Relaxed structures: In3BP3As

In In3BP3As, every B atom was replaced by Al or Ga. Each began in the structure of In3BP3As, and the atoms and the lattice relaxed within its symmetry.

In3BP3As (Amm2), unstable to distortion according to a learned potential, relaxed in r2SCAN (VASP):
{"group": "Amm2", "cell": {"a": 3.994, "b": 7.949, "c": 11.352}, "sites": [["As", "2b", 0.5, 0, 0.3765], ["B", "2a", 0, 0, 0.0064], ["In", "2a", 0, 0, 0.509], ["In", "4e", 0.5, 0.2451, 0.746], ["P", "2b", 0.5, 0, 0.8999], ["P", "4d", 0, 0.2117, 0.1081]]}

In3BP3As (Amm2), unstable to distortion according to a learned potential, relaxed in PBEsol (Quantum ESPRESSO):
{"group": "Amm2", "cell": {"a": 3.952, "b": 7.927, "c": 11.283}, "sites": [["As", "2b", 0.5, 0, 0.3763], ["B", "2a", 0, 0, 0.0042], ["In", "2a", 0, 0, 0.5115], ["In", "4e", 0.5, 0.2438, 0.7461], ["P", "2b", 0.5, 0, 0.9012], ["P", "4d", 0, 0.2103, 0.1074]]}

In3BP3As (Amm2), unstable to distortion according to a learned potential, relaxed in BEEF-vdW (VASP):
{"group": "Amm2", "cell": {"a": 4.043, "b": 8.046, "c": 11.495}, "sites": [["As", "2b", 0.5, 0, 0.376], ["B", "2a", 0, 0, 0.0073], ["In", "2a", 0, 0, 0.5091], ["In", "4e", 0.5, 0.2442, 0.7457], ["P", "2b", 0.5, 0, 0.9014], ["P", "4d", 0, 0.2102, 0.1074]]}

In3AlP3As (Amm2), relaxed in r2SCAN (VASP):
{"group": "Amm2", "cell": {"a": 4.129, "b": 8.265, "c": 11.691}, "sites": [["Al", "2a", 0, 0, 0.9997], ["As", "2b", 0.5, 0, 0.3747], ["In", "2a", 0, 0, 0.5053], ["In", "4e", 0.5, 0.2446, 0.7478], ["P", "2b", 0.5, 0, 0.8858], ["P", "4d", 0, 0.238, 0.1194]]}

In3AlP3As (Amm2), relaxed in BEEF-vdW (VASP):
{"group": "Amm2", "cell": {"a": 4.178, "b": 8.367, "c": 11.841}, "sites": [["Al", "2a", 0, 0, 0.9997], ["As", "2b", 0.5, 0, 0.3747], ["In", "2a", 0, 0, 0.5058], ["In", "4e", 0.5, 0.2443, 0.7476], ["P", "2b", 0.5, 0, 0.8865], ["P", "4d", 0, 0.2372, 0.119]]}

In3GaP3As (Amm2), relaxed in r2SCAN (VASP):
{"group": "Amm2", "cell": {"a": 4.129, "b": 8.266, "c": 11.702}, "sites": [["As", "2b", 0.5, 0, 0.3747], ["Ga", "2a", 0, 0, 0.0001], ["In", "2a", 0, 0, 0.5051], ["In", "4e", 0.5, 0.2451, 0.7479], ["P", "2b", 0.5, 0, 0.8849], ["P", "4d", 0, 0.2386, 0.1197]]}

In3GaP3As (Amm2), relaxed in PBEsol (Quantum ESPRESSO):
{"group": "Amm2", "cell": {"a": 4.112, "b": 8.232, "c": 11.651}, "sites": [["As", "2b", 0.5, 0, 0.3747], ["Ga", "2a", 0, 0, 0.9997], ["In", "2a", 0, 0, 0.5058], ["In", "4e", 0.5, 0.2446, 0.7477], ["P", "2b", 0.5, 0, 0.8848], ["P", "4d", 0, 0.2384, 0.1198]]}

In3GaP3As (Amm2), relaxed in BEEF-vdW (VASP):
{"group": "Amm2", "cell": {"a": 4.189, "b": 8.388, "c": 11.882}, "sites": [["As", "2b", 0.5, 0, 0.3748], ["Ga", "2a", 0, 0, 0.9999], ["In", "2a", 0, 0, 0.5058], ["In", "4e", 0.5, 0.2449, 0.7477], ["P", "2b", 0.5, 0, 0.8846], ["P", "4d", 0, 0.2386, 0.1198]]}
